Relaxed structures: Sc3CF3

Sheets with different numbers of (0001) layers were taken from layered Sc3CF3, stacked as in the bulk. Indices refer to the conventional cell of the ordered crystal (R-3). Each sheet stands free in vacuum, and its atoms and in-plane lattice relaxed.

Sc3CF3 (R-3), relaxed in rVV10:
{"group": "R-3", "cell": {"a": 5.736, "c": 20.023}, "sites": [["C", "6c", 0, 0, 0.1668], ["F", "18f", 0.0035, 0.3189, 0.6194], ["Sc", "18f", 0.0005, 0.3524, 0.4351]]}

Sc3CF3 (R-3), relaxed in r2SCAN+D3(BJ)-ATM:
{"group": "R-3", "cell": {"a": 5.695, "c": 19.718}, "sites": [["C", "6c", 0, 0, 0.1668], ["F", "18f", 0.004, 0.3182, 0.6199], ["Sc", "18f", 0.0006, 0.3535, 0.4345]]}

A sheet of Sc3CF3 (R-3), 1 layer, relaxed in r2SCAN+D3(BJ):
14
Lattice="5.6065 0 0 -2.8032 4.8554 0 0 0 17.782" pbc="T T F"
F 0.904 1.672 6.466
F -1.807 3.237 6.466
F 0.904 4.802 6.466
Sc 1.822 0.081 7.595
Sc 4.625 1.537 7.595
Sc 1.963 3.237 7.595
C 0 0 8.891
C 2.803 1.618 8.891
Sc 3.785 0.081 10.187
Sc 0.981 1.537 10.187
Sc 3.644 3.237 10.187
F -0.904 1.672 11.316
F 1.807 3.237 11.316
F -0.904 4.802 11.316

A sheet of Sc3CF3 (R-3), 1 layer, relaxed in rVV10:
14
Lattice="5.6578 0 0 -2.8289 4.8998 0 0 0 17.782" pbc="T T F"
F 0.913 1.686 6.447
F -1.825 3.267 6.447
F 0.913 4.847 6.447
Sc 1.84 0.079 7.588
Sc 4.669 1.554 7.588
Sc 1.977 3.267 7.588
C 0 0 8.891
C 2.829 1.633 8.891
Sc 3.817 0.079 10.194
Sc 0.988 1.554 10.194
Sc 3.681 3.267 10.194
F -0.913 1.686 11.335
F 1.825 3.267 11.335
F -0.913 4.847 11.335

A sheet of Sc3CF3 (R-3), 1 layer, relaxed in r2SCAN+D3(BJ)-ATM:
14
Lattice="5.6088 0 0 -2.8044 4.8573 0 0 0 17.782" pbc="T T F"
F 0.904 1.673 6.467
F -1.808 3.238 6.467
F 0.904 4.804 6.467
Sc 1.823 0.081 7.595
Sc 4.627 1.538 7.595
Sc 1.963 3.238 7.595
C 0 0 8.891
C 2.804 1.619 8.891
Sc 3.786 0.081 10.187
Sc 0.982 1.538 10.187
Sc 3.645 3.238 10.187
F -0.904 1.673 11.315
F 1.808 3.238 11.315
F -0.904 4.804 11.315

A sheet of Sc3CF3 (R-3), 2 layers, relaxed in r2SCAN+D3(BJ):
28
Lattice="5.6367 0 0 -2.8184 4.8815 0 0 0 24.4562" pbc="T T F"
F 0.907 1.683 6.464
F -1.814 3.254 6.464
F 0.907 4.825 6.464
Sc 1.83 0.085 7.585
Sc 4.648 1.543 7.585
Sc 1.977 3.254 7.585
C 0 0 8.879
C 2.818 1.627 8.878
Sc 3.811 0.089 10.173
Sc 0.989 1.537 10.173
Sc 3.654 3.256 10.173
F -0.91 1.707 11.268
F 1.795 3.24 11.268
F -0.885 4.816 11.268
F 3.841 0.014 13.188
F 0.91 1.548 13.188
F 3.704 3.319 13.188
Sc -0.989 1.718 14.283
Sc 1.826 3.166 14.283
Sc -0.836 4.88 14.283
C 2.818 1.627 15.578
C 0 3.254 15.577
Sc 3.66 0 16.872
Sc 0.988 1.712 16.872
Sc -1.83 3.17 16.872
F 1.814 0 17.992
F -0.907 1.571 17.992
F 1.912 3.31 17.992

A sheet of Sc3CF3 (R-3), 2 layers, relaxed in rVV10:
28
Lattice="5.6878 0 0 -2.8439 4.9257 0 0 0 24.4562" pbc="T T F"
F 0.916 1.698 6.395
F -1.831 3.284 6.395
F 0.916 4.87 6.395
Sc 1.848 0.083 7.527
Sc 4.692 1.559 7.527
Sc 1.991 3.284 7.527
C 0 0 8.829
C 2.844 1.642 8.828
Sc 3.843 0.086 10.131
Sc 0.996 1.555 10.131
Sc 3.692 3.286 10.131
F -0.919 1.718 11.243
F 1.815 3.271 11.243
F -0.896 4.862 11.243
F 3.872 0.013 13.214
F 0.919 1.566 13.214
F 3.74 3.347 13.214
Sc -0.996 1.729 14.326
Sc 1.845 3.198 14.326
Sc -0.848 4.924 14.326
C 2.844 1.642 15.628
C 0 3.284 15.627
Sc 3.696 0 16.929
Sc 0.996 1.724 16.929
Sc -1.848 3.201 16.929
F 1.831 0 18.062
F -0.916 1.586 18.062
F 1.928 3.34 18.062

A sheet of Sc3CF3 (R-3), 2 layers, relaxed in r2SCAN+D3(BJ)-ATM:
28
Lattice="5.6395 0 0 -2.8197 4.8839 0 0 0 24.4562" pbc="T T F"
F 0.907 1.685 6.449
F -1.815 3.256 6.449
F 0.907 4.827 6.449
Sc 1.831 0.085 7.569
Sc 4.65 1.543 7.569
Sc 1.978 3.256 7.569
C 0 0 8.863
C 2.82 1.628 8.862
Sc 3.813 0.089 10.157
Sc 0.99 1.538 10.157
Sc 3.656 3.258 10.157
F -0.91 1.706 11.254
F 1.797 3.242 11.254
F -0.887 4.819 11.254
F 3.842 0.014 13.202
F 0.91 1.55 13.202
F 3.707 3.321 13.202
Sc -0.99 1.718 14.299
Sc 1.827 3.167 14.299
Sc -0.837 4.882 14.299
C 2.82 1.628 15.594
C 0 3.256 15.593
Sc 3.662 0 16.888
Sc 0.989 1.713 16.888
Sc -1.831 3.171 16.888
F 1.815 0 18.007
F -0.907 1.571 18.007
F 1.913 3.312 18.007
